Computed properties of SnCdSeTe (Pmn21)

This crystal was modelled from SnGeSeTe (Pmn21; itself made from GeSe by substitution) by replacing Ge by Cd.

The geometry is from rev-vdW-DF2 (VASP, 500 eV cutoff) under symmetry constraints. Single-point runs followed with the hybrid HSE06@PBE (GPAW) and r2SCAN (GPAW).

Computing times, on virtual CPUs of a shared server
Method | k-points | One run
rev-vdW-DF2 (VASP) | 9×3×8 | not given
r2SCAN (GPAW) | 9×3×8 | 5.8 min on 8 CPUs
HSE06@PBE (GPAW) | 5×2×4 | 4.2 min on 4 CPUs
One run is the wall time to compute the 8-atom cell from scratch, at fixed geometry with those k-points, plus any analysis of its bands, orbitals and charges, which differs between methods.

An atom moved by 1.4 Å as the cell relaxed, so its bonds may not be those that it was built with. The HSE06@PBE k-mesh misses a band edge, which was reached by a step of 0.36 eV along the rev-vdW-DF2 bands. Spin-orbit coupling is left out of the properties listed below, though the crystal holds Te.

The crystal is orthorhombic (Pmn21). Its primitive cell in extended XYZ format, in Å:
8
Lattice="4.4549 0 0 0 11.5216 0 0 0 4.6597" pbc="T T T"
Cd 2.227 10.21 2.929
Cd 0 1.311 0.6
Se 0 10.25 1.414
Se 2.227 1.271 3.743
Sn 0 7.391 1.195
Sn 2.227 4.131 3.525
Te 2.227 7.416 3.781
Te 0 4.105 1.452

Cd has 3 Se at 2.69 to 2.71 and 1 Te at 2.92 Å; Sn has 1 Se at 2.87 and 5 Te at 3.04 to 3.41 Å.

Property | Method and value
Band gap (eV) | rev-vdW-DF2 gives 0.18, HSE06@PBE gives 0.54, r2SCAN gives 0.37
Formation energy (eV/atom) | rev-vdW-DF2 gives −0.370
Volume per atom (Å³) | rev-vdW-DF2 gives 29.90